MnVBi2Br2 (Pm)

This crystal was built from MnVAs2Br2 (Pm; itself made from VO2 by substitution) by replacing As by Bi.

How was it computed?
Structure relaxed by PBEsol in the program VASP. Also run on that structure: MS2 (VASP). Relaxed separately: the machine-learned potential SevenNet-0.

Computing times, on virtual CPUs of a shared server
Method | k-points | One run
PBEsol (VASP) | 6×10×6 | 3 min on 12 CPUs
MS2 (VASP) | 6×10×6 | 7.6 min on 12 CPUs
SevenNet-0 | n/a | under 1 s on 1 CPU
One run is the wall time to compute the 6-atom cell from scratch, at fixed geometry with those k-points, plus any analysis of its bands, orbitals and charges, which differs between methods.

The formation energy's elemental references include the Br2 molecule and antiferromagnetic fcc Mn. Bulk MnVBi2Br2 was computed with parallel spins. At its relaxed geometry under PBEsol, one antiparallel start ends about 15 meV per magnetic atom lower, so the moment, gap and stability given are not the ground state's.

Where are the atoms?
The crystal is monoclinic (Pm). Its primitive cell in JSON:
{"lattice_angstrom": [[0.0, 6.2489, -0.1282], [3.4796, 0.0, 0.0], [0.0, 0.1071, -6.9423]], "species": ["V", "Mn", "Bi", "Bi", "Br", "Br"], "fractional": [[0.4975, 0.5, 0.5332], [0.0053, 0.0, 0.9762], [0.3555, 0.0, 0.2368], [0.8527, 0.5, 0.2659], [0.6447, 0.0, 0.7519], [0.1442, 0.5, 0.736]]}

What is known of its stability?
At 0 K, SevenNet-0 finds no imaginary vibration in a supercell of 24 atoms.

What does the calculation predict?
Method | Formation energy (eV/atom) | Spin moment per atom (μB) | Volume per atom (Å³) | Bulk modulus (GPa)
PBEsol | −0.156 | 1.06 | 25.15 | n/a
SevenNet-0 | −0.224 | n/a | 28.65 | 31
MS2 | n/a | 1.18 | n/a | n/a

It has no band gap in PBEsol, and the states at the Fermi level are mainly V d and Mn d. Local-orbital LDA in the program CP2K has no result, as it didn't converge within the allowed steps.